Relaxed structures: SiC

In SiC, one C atom in 20 (site 5 of 5) was replaced by B, N or P. All runs used one cell of 40 atoms, in which the atoms and the lattice relaxed.

B substituting for C (site 5 of 5) in SiC (P3m1), 1 in 20, relaxed in PBE (VASP):
{"group": "P3m1", "cell": {"a": 6.202, "c": 12.743}, "sites": [["B", "1a", 0, 0, 0.7474], ["C", "1a", 0, 0, 0.1503], ["C", "1b", "1/3", "2/3", 0.5498], ["C", "1b", "1/3", "2/3", 0.9508], ["C", "1c", "2/3", "1/3", 0.3474], ["C", "3d", 0.0001, 0.5, 0.7498], ["C", "3d", 0.0009, 0.5004, 0.1507], ["C", "3d", 0.1667, 0.3335, 0.3496], ["C", "3d", 0.3362, 0.1681, 0.9528], ["C", "3d", 0.3365, 0.1683, 0.5466], ["Si", "1a", 0, 0, 0.0008], ["Si", "1a", 0, 0, 0.5947], ["Si", "1b", "1/3", "2/3", 0.3997], ["Si", "1b", "1/3", "2/3", 0.8006], ["Si", "1c", "2/3", "1/3", 0.1993], ["Si", "3d", 0.0006, 0.5003, 0.0022], ["Si", "3d", 0.1667, 0.3334, 0.2005], ["Si", "3d", 0.335, 0.1675, 0.3983], ["Si", "3d", 0.3394, 0.1697, 0.8038], ["Si", "3d", 0.5006, 0.0012, 0.5989]]}

N substituting for C (site 5 of 5) in SiC (P3m1), 1 in 20, relaxed in PBE (VASP):
{"group": "P3m1", "cell": {"a": 6.183, "c": 12.624}, "sites": [["C", "1a", 0, 0, 0.1504], ["C", "1b", "1/3", "2/3", 0.5495], ["C", "1b", "1/3", "2/3", 0.9505], ["C", "1c", "2/3", "1/3", 0.3514], ["C", "3d", 0.0015, 0.5007, 0.7493], ["C", "3d", 0.1666, 0.3333, 0.3503], ["C", "3d", 0.3319, 0.166, 0.9494], ["C", "3d", 0.3326, 0.1663, 0.5511], ["C", "3d", 0.5002, 0.0004, 0.1502], ["N", "1a", 0, 0, 0.7496], ["Si", "1a", 0, 0, 0.0016], ["Si", "1a", 0, 0, 0.5964], ["Si", "1b", "1/3", "2/3", 0.3987], ["Si", "1b", "1/3", "2/3", 0.801], ["Si", "1c", "2/3", "1/3", 0.2006], ["Si", "3d", 0.0004, 0.5002, 0.0011], ["Si", "3d", 0.0009, 0.5004, 0.5982], ["Si", "3d", 0.1668, 0.3336, 0.2004], ["Si", "3d", 0.3323, 0.1661, 0.3993], ["Si", "3d", 0.3394, 0.1697, 0.8008]]}

P substituting for C (site 5 of 5) in SiC (P3m1), 1 in 20, spin-polarized, relaxed in PBE (VASP):
{"group": "P3m1", "cell": {"a": 6.252, "c": 12.777}, "sites": [["C", "1a", 0, 0, 0.151], ["C", "1b", "1/3", "2/3", 0.5502], ["C", "1b", "1/3", "2/3", 0.9519], ["C", "1c", "2/3", "1/3", 0.3466], ["C", "3d", 0.0011, 0.5006, 0.1519], ["C", "3d", 0.0011, 0.5006, 0.7499], ["C", "3d", 0.1669, 0.3337, 0.3498], ["C", "3d", 0.3373, 0.1687, 0.955], ["C", "3d", 0.3395, 0.1697, 0.5451], ["P", "1a", 0, 0, 0.7467], ["Si", "1a", 0, 0, 0.0022], ["Si", "1a", 0, 0, 0.5754], ["Si", "1b", "1/3", "2/3", 0.3986], ["Si", "1b", "1/3", "2/3", 0.802], ["Si", "1c", "2/3", "1/3", 0.1992], ["Si", "3d", 0.0018, 0.5009, 0.0048], ["Si", "3d", 0.1667, 0.3334, 0.201], ["Si", "3d", 0.3364, 0.1682, 0.3956], ["Si", "3d", 0.3686, 0.1843, 0.8084], ["Si", "3d", 0.5003, 0.0007, 0.5974]]}
